Crystal record: Cu4Ru2NiAl9 (P4mm)

This crystal was derived from Ti4Ru2NiAl9 (P4mm; itself made from Ti4NiAl11 by substitution) by replacing Ti by Cu.

The geometry is from r2SCAN (our DFT code, 500 eV cutoff) under symmetry constraints. Values from the hybrid HSE12s (our DFT code) and PBEsol (our DFT code) follow a separate relaxation.

Computing times, on virtual CPUs of a shared AMD EPYC server
Method | k-points | One run
r2SCAN (our DFT code) | 8×8×2 | 1.8 min on 1 CPU
PBEsol (our DFT code) | 8×8×2 | 60 s on 1 CPU
revTPSS (VASP) | 8×8×2 | not given
HSE12s (our DFT code) | 8×8×2 | 3 min on 6 CPUs
One run is the wall time to compute the 16-atom cell from scratch, at fixed geometry with those k-points, plus any analysis of its bands, orbitals and charges, which differs between methods.

The cell's proportions changed by 39% as it relaxed. The properties listed below are for a state with no moment on Ni. HSE12s tends to make a metal's bands too wide and its moments too large, so a GGA is often nearer to measurement. HSE12s is a refit of the screened hybrid HSE06, with more exact exchange of half the range. The density of states is a broadened average over interpolated bands, and can be 20% or more from the value at the Fermi level itself.

data_Cu4Ru2NiAl9
_symmetry_space_group_name_H-M 'P4mm'
_symmetry_Int_Tables_number 99
_cell_length_a 4.206
_cell_length_b 4.206
_cell_length_c 11.955
_cell_angle_alpha 90
_cell_angle_beta 90
_cell_angle_gamma 90
loop_
_atom_site_label
_atom_site_fract_x
_atom_site_fract_y
_atom_site_fract_z
Al1 0 0.5 0.0133
Al2 0 0.5 0.4968
Al3 0 0.5 0.2492
Al4 0 0.5 0.7427
Al5 0.5 0.5 0.8836
Cu1 0.5 0.5 0.3682
Cu2 0 0 0.8711
Cu3 0 0 0.135
Cu4 0.5 0.5 0.624
Ni1 0.5 0.5 0.1148
Ru1 0 0 0.6262
Ru2 0 0 0.3731

Property | r2SCAN | HSE12s | PBEsol
Formation energy (eV/atom) | −0.380 | n/a | −0.347
Volume per atom (Å³) | 13.22 | 13.32 | 13.20
Bulk modulus (GPa) | 148 | n/a | n/a
Density of states within 0.4 eV of E_F (states/eV per atom) | 0.27 | 0.22 | 0.29
Shear modulus (GPa) | 44 | n/a | n/a
Debye temperature from elasticity (K) | 387 | n/a | n/a

It has no band gap in r2SCAN, and the states at the Fermi level are mainly Al p and Ru d. It has none in HSE12s either.

At 0 K, PBEsol finds it unstable, with imaginary vibration at the zone centre (down to 27i cm⁻¹).